Relaxed structures: NaBaYWO6

In NaBaYWO6, every Y atom was replaced by Sc or La. Each began in the structure of NaBaYWO6, and the atoms and the lattice relaxed within its symmetry.

NaBaYWO6 (F-43m), relaxed in r2SCAN (VASP):
{"group": "F-43m", "cell": {"a": 8.308}, "sites": [["Ba", "4b", 0, 0, 0.5], ["Na", "4a", 0, 0, 0], ["O", "24g", 0.0181, 0.25, 0.75], ["W", "4d", 0.25, 0.25, 0.75], ["Y", "4c", 0.25, 0.25, 0.25]]}

NaBaYWO6 (F-43m), relaxed in LDA (Quantum ESPRESSO):
{"group": "F-43m", "cell": {"a": 8.212}, "sites": [["Ba", "4b", 0, 0, 0.5], ["Na", "4a", 0, 0, 0], ["O", "24g", 0.017, 0.25, 0.75], ["W", "4d", 0.25, 0.25, 0.75], ["Y", "4c", 0.25, 0.25, 0.25]]}

NaBaYWO6 (F-43m), relaxed in MS1 (VASP):
{"group": "F-43m", "cell": {"a": 8.33}, "sites": [["Ba", "4b", 0, 0, 0.5], ["Na", "4a", 0, 0, 0], ["O", "24g", 0.0181, 0.25, 0.75], ["W", "4d", 0.25, 0.25, 0.75], ["Y", "4c", 0.25, 0.25, 0.25]]}

NaBaYWO6 (F-43m), relaxed in HSE06 (VASP):
{"group": "F-43m", "cell": {"a": 8.284}, "sites": [["Ba", "4b", 0, 0, 0.5], ["Na", "4a", 0, 0, 0], ["O", "24g", 0.0185, 0.25, 0.75], ["W", "4d", 0.25, 0.25, 0.75], ["Y", "4c", 0.25, 0.25, 0.25]]}

NaBaYWO6 (F-43m), relaxed in BLYP (SIESTA):
{"group": "F-43m", "cell": {"a": 8.441}, "sites": [["Ba", "4b", 0, 0, 0.5], ["Na", "4a", 0, 0, 0], ["O", "24g", 0.018, 0.25, 0.75], ["W", "4d", 0.25, 0.25, 0.75], ["Y", "4c", 0.25, 0.25, 0.25]]}

NaBaScWO6 (F-43m), relaxed in r2SCAN (VASP):
{"group": "F-43m", "cell": {"a": 8.069}, "sites": [["Ba", "4b", 0, 0, 0.5], ["Na", "4a", 0, 0, 0], ["O", "24g", 0.011, 0.25, 0.75], ["Sc", "4c", 0.25, 0.25, 0.25], ["W", "4d", 0.25, 0.25, 0.75]]}

NaBaScWO6 (F-43m), relaxed in LDA (Quantum ESPRESSO):
{"group": "F-43m", "cell": {"a": 7.967}, "sites": [["Ba", "4b", 0, 0, 0.5], ["Na", "4a", 0, 0, 0], ["O", "24g", 0.0096, 0.25, 0.75], ["Sc", "4c", 0.25, 0.25, 0.25], ["W", "4d", 0.25, 0.25, 0.75]]}

NaBaScWO6 (F-43m), relaxed in MS1 (VASP):
{"group": "F-43m", "cell": {"a": 8.097}, "sites": [["Ba", "4b", 0, 0, 0.5], ["Na", "4a", 0, 0, 0], ["O", "24g", 0.0113, 0.25, 0.75], ["Sc", "4c", 0.25, 0.25, 0.25], ["W", "4d", 0.25, 0.25, 0.75]]}

NaBaScWO6 (F-43m), relaxed in HSE06 (VASP):
{"group": "F-43m", "cell": {"a": 8.048}, "sites": [["Ba", "4b", 0, 0, 0.5], ["Na", "4a", 0, 0, 0], ["O", "24g", 0.0116, 0.25, 0.75], ["Sc", "4c", 0.25, 0.25, 0.25], ["W", "4d", 0.25, 0.25, 0.75]]}

NaBaScWO6 (F-43m), relaxed in BLYP (SIESTA):
{"group": "F-43m", "cell": {"a": 8.198}, "sites": [["Ba", "4b", 0, 0, 0.5], ["Na", "4a", 0, 0, 0], ["O", "24g", 0.0109, 0.25, 0.75], ["Sc", "4c", 0.25, 0.25, 0.25], ["W", "4d", 0.25, 0.25, 0.75]]}

NaBaLaWO6 (F-43m), unstable to distortion according to a learned potential, relaxed in r2SCAN (VASP):
{"group": "F-43m", "cell": {"a": 8.565}, "sites": [["Ba", "4b", 0, 0, 0.5], ["La", "4c", 0.25, 0.25, 0.25], ["Na", "4a", 0, 0, 0], ["O", "24g", 0.025, 0.25, 0.75], ["W", "4d", 0.25, 0.25, 0.75]]}

NaBaLaWO6 (F-43m), unstable to distortion according to a learned potential, relaxed in LDA (Quantum ESPRESSO):
{"group": "F-43m", "cell": {"a": 8.469}, "sites": [["Ba", "4b", 0, 0, 0.5], ["La", "4c", 0.25, 0.25, 0.25], ["Na", "4a", 0, 0, 0], ["O", "24g", 0.0241, 0.25, 0.75], ["W", "4d", 0.25, 0.25, 0.75]]}

NaBaLaWO6 (F-43m), unstable to distortion according to a learned potential, relaxed in MS1 (VASP):
{"group": "F-43m", "cell": {"a": 8.58}, "sites": [["Ba", "4b", 0, 0, 0.5], ["La", "4c", 0.25, 0.25, 0.25], ["Na", "4a", 0, 0, 0], ["O", "24g", 0.0248, 0.25, 0.75], ["W", "4d", 0.25, 0.25, 0.75]]}

NaBaLaWO6 (F-43m), unstable to distortion according to a learned potential, relaxed in HSE06 (VASP):
{"group": "F-43m", "cell": {"a": 8.544}, "sites": [["Ba", "4b", 0, 0, 0.5], ["La", "4c", 0.25, 0.25, 0.25], ["Na", "4a", 0, 0, 0], ["O", "24g", 0.0255, 0.25, 0.75], ["W", "4d", 0.25, 0.25, 0.75]]}

NaBaLaWO6 (F-43m), unstable to distortion according to a learned potential, relaxed in BLYP (SIESTA):
{"group": "F-43m", "cell": {"a": 8.702}, "sites": [["Ba", "4b", 0, 0, 0.5], ["La", "4c", 0.25, 0.25, 0.25], ["Na", "4a", 0, 0, 0], ["O", "24g", 0.025, 0.25, 0.75], ["W", "4d", 0.25, 0.25, 0.75]]}
